Computed properties of AlB5N3As3 (Amm2)

The starting structure is that of BN (P-6m2), with 1/2 of the N replaced by As and 1/6 of the B replaced by Al in one ordered arrangement.

How was it computed?
The geometry is from r2SCAN+rVV10 (VASP, 520 eV cutoff) under symmetry constraints. Single-point runs followed with the hybrid HSE06 (VASP). Values from rev-vdW-DF2 (VASP) follow a separate relaxation.

Computing times, on virtual CPUs of a shared Intel Xeon server
Method | k-points | One run
r2SCAN+rVV10 (VASP) | 10×10×5 | 2.9 min on 4 CPUs
rev-vdW-DF2 (VASP) | 10×10×5 | 3.7 min on 1 CPU
OFR2 (VASP) | 10×10×5 | 4.5 min on 2 CPUs
SCAN (VASP) | 10×10×5 | 6.3 min on 2 CPUs
HSE06 (VASP) | 12×12×6 | 93 min on 16 CPUs
One run is the wall time to compute the 12-atom cell from scratch, at fixed geometry with those k-points, plus any analysis of its bands, orbitals and charges, which differs between methods. HSE06 (VASP) takes its exact exchange from every second k-point along each axis.

A machine-learned potential finds that this structure, once disturbed, distorts and gains at least 411 meV per atom. HSE06 tends to make a metal's bands too wide and its moments too large, so a GGA is often nearer to measurement. The density of states is a broadened average over interpolated bands, and can be 20% or more from the value at the Fermi level itself.

Where are the atoms?
The crystal is orthorhombic (Amm2). Its primitive cell in fractional coordinates:
a, b, c = 2.85, 8.468, 6.814 Å; α, β, γ = 90°, 90°, 99.69°
B 0.9812 0.9624 0
B 0.4554 0.9108 0.5
B 0.6689 0.3378 0
B 0.0794 0.1587 0.5
B 0.3561 0.7122 0
N 0.443 0.8861 0
N 0.5426 0.0851 0.5
N 0.917 0.8339 0.5
Al 0.8084 0.6167 0.5
As 0.0991 0.1981 0
As 0.1978 0.3956 0.5
As 0.7846 0.5692 0

What does the calculation predict?
Method | Formation energy (eV/atom) | Volume per atom (Å³) | Density of states within 0.4 eV of E_F (states/eV per atom)
r2SCAN+rVV10 | 0.024 | 13.51 | 0.19
HSE06 | n/a | n/a | 0.15
rev-vdW-DF2 | 0.078 | 13.28 | 0.22

It has no band gap in r2SCAN+rVV10. It has none in HSE06 either.

What is known of its stability?
In r2SCAN+rVV10 it is unstable against its elements.